Relaxed structures: NbAl3

The amount of Be in NbAl3 was varied, by putting it in place of one Al atom (site 1 of 2) in cells of 36, 20 and 8 atoms. In each cell the atoms and the lattice relaxed.

NbAl3 (I4/mmm), relaxed in rSCAN (GPAW):
{"group": "I4/mmm", "cell": {"a": 3.832, "c": 8.584}, "sites": [["Al", "2b", 0, 0, 0.5], ["Al", "4d", 0, 0.5, 0.25], ["Nb", "2a", 0, 0, 0]]}

Be substituting for Al (site 1 of 2) in NbAl3 (I4/mmm), 3.7% Be, relaxed in r2SCAN (our DFT code):
{"group": "I4/mmm", "cell": {"a": 11.456, "c": 8.578}, "sites": [["Al", "4d", 0, 0.5, 0.25], ["Al", "8h", 0.1669, 0.1669, 0.5], ["Al", "8i", 0, 0.3325, 0], ["Al", "16k", 0.1667, 0.3333, 0.25], ["Al", "16n", 0, 0.1648, 0.247], ["Be", "2a", 0, 0, 0], ["Nb", "2b", 0, 0, 0.5], ["Nb", "8h", 0.1651, 0.1651, 0], ["Nb", "8j", 0, 0.3336, 0.5]]}

Be substituting for Al (site 1 of 2) in NbAl3 (I4/mmm), 3.7% Be, relaxed in PBEsol (our DFT code):
{"group": "I4/mmm", "cell": {"a": 11.425, "c": 8.563}, "sites": [["Al", "4d", 0, 0.5, 0.25], ["Al", "8h", 0.1668, 0.1668, 0.5], ["Al", "8i", 0, 0.3326, 0], ["Al", "16k", 0.1667, 0.3333, 0.25], ["Al", "16n", 0, 0.1647, 0.2467], ["Be", "2a", 0, 0, 0], ["Nb", "2b", 0, 0, 0.5], ["Nb", "8h", 0.165, 0.165, 0], ["Nb", "8j", 0, 0.3336, 0.5]]}

Be substituting for Al (site 1 of 2) in NbAl3 (I4/mmm), 3.7% Be, relaxed in r2SCAN+rVV10 (our DFT code):
{"group": "I4/mmm", "cell": {"a": 11.438, "c": 8.566}, "sites": [["Al", "4d", 0, 0.5, 0.25], ["Al", "8h", 0.1669, 0.1669, 0], ["Al", "8j", 0, 0.3326, 0.5], ["Al", "16k", 0.1667, 0.3333, 0.25], ["Al", "16n", 0, 0.1648, 0.253], ["Be", "2b", 0, 0, 0.5], ["Nb", "2a", 0, 0, 0], ["Nb", "8h", 0.1651, 0.1651, 0.5], ["Nb", "8i", 0, 0.3336, 0]]}

Be substituting for Al (site 1 of 2) in NbAl3 (I4/mmm), 3.7% Be, relaxed in HISS (our DFT code):
{"group": "I4/mmm", "cell": {"a": 11.407, "c": 8.561}, "sites": [["Al", "4d", 0, 0.5, 0.25], ["Al", "8h", 0.1668, 0.1668, 0.5], ["Al", "8i", 0, 0.3326, 0], ["Al", "16k", 0.1667, 0.3333, 0.25], ["Al", "16n", 0, 0.1647, 0.2468], ["Be", "2a", 0, 0, 0], ["Nb", "2b", 0, 0, 0.5], ["Nb", "8h", 0.1652, 0.1652, 0], ["Nb", "8j", 0, 0.3336, 0.5]]}

Be substituting for Al (site 1 of 2) in NbAl3 (I4/mmm), 3.7% Be, relaxed in HSE06 (our DFT code):
{"group": "I4/mmm", "cell": {"a": 11.436, "c": 8.585}, "sites": [["Al", "4d", 0, 0.5, 0.25], ["Al", "8h", 0.1668, 0.1668, 0.5], ["Al", "8i", 0, 0.3326, 0], ["Al", "16k", 0.1667, 0.3333, 0.25], ["Al", "16n", 0, 0.1647, 0.2467], ["Be", "2a", 0, 0, 0], ["Nb", "2b", 0, 0, 0.5], ["Nb", "8h", 0.1651, 0.1651, 0], ["Nb", "8j", 0, 0.3336, 0.5]]}

Be substituting for Al (site 1 of 2) in NbAl3 (I4/mmm), 6.67% Be, relaxed in r2SCAN (our DFT code):
{"group": "I4/m", "cell": {"a": 8.509, "c": 8.58}, "sites": [["Al", "4d", 0, 0.5, 0.25], ["Al", "8h", 0.0992, 0.3001, 0.5], ["Al", "16i", 0.0996, 0.802, 0.2471], ["Be", "2a", 0, 0, 0], ["Nb", "2b", 0, 0, 0.5], ["Nb", "8h", 0.0987, 0.2967, 0]]}

Be substituting for Al (site 1 of 2) in NbAl3 (I4/mmm), 6.67% Be, relaxed in PBEsol (our DFT code):
{"group": "I4/m", "cell": {"a": 8.486, "c": 8.564}, "sites": [["Al", "4d", 0, 0.5, 0.25], ["Al", "8h", 0.099, 0.3001, 0.5], ["Al", "16i", 0.0996, 0.8022, 0.2468], ["Be", "2a", 0, 0, 0], ["Nb", "2b", 0, 0, 0.5], ["Nb", "8h", 0.0987, 0.2965, 0]]}

Be substituting for Al (site 1 of 2) in NbAl3 (I4/mmm), 6.67% Be, relaxed in r2SCAN+rVV10 (our DFT code):
{"group": "I4/m", "cell": {"a": 8.497, "c": 8.567}, "sites": [["Al", "4d", 0, 0.5, 0.25], ["Al", "8h", 0.0991, 0.3001, 0.5], ["Al", "16i", 0.0996, 0.802, 0.2471], ["Be", "2a", 0, 0, 0], ["Nb", "2b", 0, 0, 0.5], ["Nb", "8h", 0.0988, 0.2967, 0]]}

Be substituting for Al (site 1 of 2) in NbAl3 (I4/mmm), 6.67% Be, relaxed in HISS (our DFT code):
{"group": "I4/m", "cell": {"a": 8.472, "c": 8.564}, "sites": [["Al", "4d", 0, 0.5, 0.25], ["Al", "8h", 0.0992, 0.3, 0.5], ["Al", "16i", 0.0996, 0.8021, 0.2469], ["Be", "2a", 0, 0, 0], ["Nb", "2b", 0, 0, 0.5], ["Nb", "8h", 0.0987, 0.2969, 0]]}

Be substituting for Al (site 1 of 2) in NbAl3 (I4/mmm), 6.67% Be, relaxed in HSE06 (our DFT code):
{"group": "I4/m", "cell": {"a": 8.494, "c": 8.586}, "sites": [["Al", "4d", 0, 0.5, 0.25], ["Al", "8h", 0.0991, 0.3, 0.5], ["Al", "16i", 0.0996, 0.8022, 0.2467], ["Be", "2a", 0, 0, 0], ["Nb", "2b", 0, 0, 0.5], ["Nb", "8h", 0.0987, 0.2968, 0]]}

Be substituting for Al (site 1 of 2) in NbAl3 (I4/mmm), 16.7% Be, relaxed in r2SCAN (our DFT code):
8
Lattice="-1.8805 1.8805 -4.291 1.8805 -1.8805 -4.291 -3.7629 -3.7629 0" pbc="T T T"
Nb -1.881 -1.881 -4.291
Be 0 0 -4.291
Al -1.893 -3.773 -2.146
Al -3.773 -1.893 -2.146
Al 0.011 -1.87 -2.146
Al -1.87 0.011 -2.146
Al -1.881 -1.881 0
Nb 0 0 0

Be substituting for Al (site 1 of 2) in NbAl3 (I4/mmm), 16.7% Be, relaxed in PBEsol (our DFT code):
8
Lattice="-1.875 1.875 -4.2801 1.875 -1.875 -4.2801 -3.7516 -3.7516 0" pbc="T T T"
Nb -1.876 -1.876 -4.28
Be 0 0 -4.28
Al -1.888 -3.763 -2.14
Al -3.763 -1.888 -2.14
Al 0.011 -1.864 -2.14
Al -1.864 0.011 -2.14
Al -1.876 -1.876 0
Nb 0 0 0

Be substituting for Al (site 1 of 2) in NbAl3 (I4/mmm), 16.7% Be, relaxed in r2SCAN+rVV10 (our DFT code):
8
Lattice="-1.8777 1.8777 -4.2847 1.8777 -1.8777 -4.2847 -3.758 -3.758 0" pbc="T T T"
Nb -1.879 -1.879 -4.285
Be 0 0 -4.285
Al -1.89 -3.768 -2.142
Al -3.768 -1.89 -2.142
Al 0.01 -1.868 -2.142
Al -1.868 0.01 -2.142
Al -1.879 -1.879 0
Nb 0 0 0

Be substituting for Al (site 1 of 2) in NbAl3 (I4/mmm), 16.7% Be, relaxed in HISS (our DFT code):
8
Lattice="-1.8717 1.8717 -4.2851 1.8717 -1.8717 -4.2851 -3.7454 -3.7454 0" pbc="T T T"
Nb -1.873 -1.873 -4.285
Be 0 0 -4.285
Al -1.884 -3.756 -2.143
Al -3.756 -1.884 -2.143
Al 0.01 -1.861 -2.143
Al -1.861 0.01 -2.143
Al -1.873 -1.873 0
Nb 0 0 0

Be substituting for Al (site 1 of 2) in NbAl3 (I4/mmm), 16.7% Be, relaxed in HSE06 (our DFT code):
8
Lattice="-1.8764 1.8764 -4.2943 1.8764 -1.8764 -4.2943 -3.7547 -3.7547 0" pbc="T T T"
Nb -1.877 -1.877 -4.294
Be 0 0 -4.294
Al -1.889 -3.765 -2.147
Al -3.765 -1.889 -2.147
Al 0.011 -1.866 -2.147
Al -1.866 0.011 -2.147
Al -1.877 -1.877 0
Nb 0 0 0
